Relaxed structures: Zr2NiP

Films of Zr2NiP with (010) faces were cut to different thicknesses. Each has the bulk's composition, and bare surfaces. Indices refer to the conventional cell of the ordered crystal (P21/m). The in-plane lattice was held at the bulk's, and all atoms relaxed.

Zr2NiP (P21/m), relaxed in PBE (VASP):
{"group": "P2_1/m", "cell": {"a": 5.263, "b": 3.647, "c": 7.477, "beta": 110.43}, "sites": [["Ni", "2e", 0.3517, 0.25, 0.7097], ["P", "2e", 0.1415, 0.75, 0.7894], ["Zr", "2e", 0.2204, 0.75, 0.4307], ["Zr", "2e", 0.2836, 0.25, 0.0756]]}

The (010) surface of Zr2NiP (P21/m), 3.6 Å film, relaxed in PBE (VASP):
8
Lattice="7.4774 -0.0002 0 -1.8368 4.9321 0 0 0 14.8235" pbc="T T F"
P -0.043 4.146 6.531
Zr 0.066 1.427 6.593
Ni 4.506 1.915 6.592
Zr 2.768 3.928 6.608
Zr 2.873 1.004 8.216
Ni 1.134 3.017 8.232
Zr 5.575 3.505 8.231
P 5.684 0.786 8.293

The (010) surface of Zr2NiP (P21/m), 5.5 Å film, relaxed in PBE (VASP):
12
Lattice="7.4774 -0.0002 0 -1.8368 4.9321 0 0 0 16.6471" pbc="T T F"
P 0.014 4.159 6.442
Ni 4.584 1.779 6.613
Zr 0.043 1.385 6.653
Zr 2.828 3.941 6.65
P 5.734 0.636 8.324
Zr 2.767 1.079 8.324
Ni 1.008 3.197 8.324
Zr 5.643 3.501 8.324
Zr 0.043 1.385 9.994
Ni 4.584 1.779 10.034
Zr 2.828 3.941 9.997
P 0.014 4.159 10.205

The (010) surface of Zr2NiP (P21/m), 7.3 Å film, relaxed in PBE (VASP):
16
Lattice="7.4774 -0.0002 0 -1.8368 4.9321 0 0 0 18.4707" pbc="T T F"
P -0.05 4.159 6.432
Ni 4.564 1.842 6.605
Zr 2.747 3.97 6.641
Zr 0.01 1.418 6.664
P 5.657 0.685 8.34
Zr 2.795 1.108 8.334
Ni 0.949 3.217 8.277
Zr 5.588 3.548 8.36
Zr 0.053 1.384 10.11
Zr 2.846 3.824 10.136
P -0.017 4.247 10.131
Ni 4.691 1.715 10.194
Zr 2.894 0.962 11.83
Zr 5.631 3.514 11.807
Ni 1.076 3.09 11.866
P 5.691 0.773 12.039
